Relaxed structures: Cs2FI

Films of Cs2FI with (11-20) faces were cut to different thicknesses. Each has the bulk's composition, and bare surfaces. Indices refer to the conventional cell of the ordered crystal (R-3m). The in-plane lattice was held at the bulk's, and all atoms relaxed.

The (11-20) surface of Cs2FI (R-3m), 4.8 Å film, relaxed in PBE (GPAW):
8
Lattice="8.8053 0.0022 0 -2.6318 7.9084 0 0 0 15.4061" pbc="T T F"
I 4.403 0.001 6.015
Cs 1.063 2.309 6.654
Cs 5.111 5.602 6.654
F -1.316 3.954 7.528
F 0 0 7.878
Cs 6.427 1.648 8.752
Cs -0.253 6.263 8.752
I 3.087 3.955 9.391

The (11-20) surface of Cs2FI (R-3m), 7.2 Å film, relaxed in PBE (GPAW):
12
Lattice="8.8053 0.0022 0 -2.6318 7.9084 0 0 0 17.8122" pbc="T T F"
I 4.403 0.001 5.971
Cs 0.79 2.152 6.578
Cs 5.383 5.759 6.578
F -1.316 3.954 7.145
F 0 0 8.906
Cs 6.225 1.831 8.906
I 3.087 3.955 8.906
Cs -0.051 6.08 8.906
F -1.316 3.954 10.667
Cs 0.79 2.152 11.234
Cs 5.383 5.759 11.234
I 4.403 0.001 11.841

The (11-20) surface of Cs2FI (R-3m), 9.6 Å film, relaxed in PBE (GPAW):
16
Lattice="8.8053 0.0022 0 -2.6318 7.9084 0 0 0 20.2183" pbc="T T F"
I 4.403 0.001 5.41
Cs 0.956 2.304 6.143
Cs 5.217 5.606 6.143
F -1.316 3.954 7.101
F 0 0 7.462
Cs 6.32 1.574 8.27
Cs -0.147 6.337 8.27
I 3.087 3.955 8.834
I 4.403 0.001 11.384
Cs 1.169 2.383 11.948
Cs 5.004 5.528 11.948
F -1.316 3.954 12.757
F 0 0 13.117
Cs 6.533 1.652 14.076
Cs -0.36 6.259 14.076
I 3.087 3.955 14.809
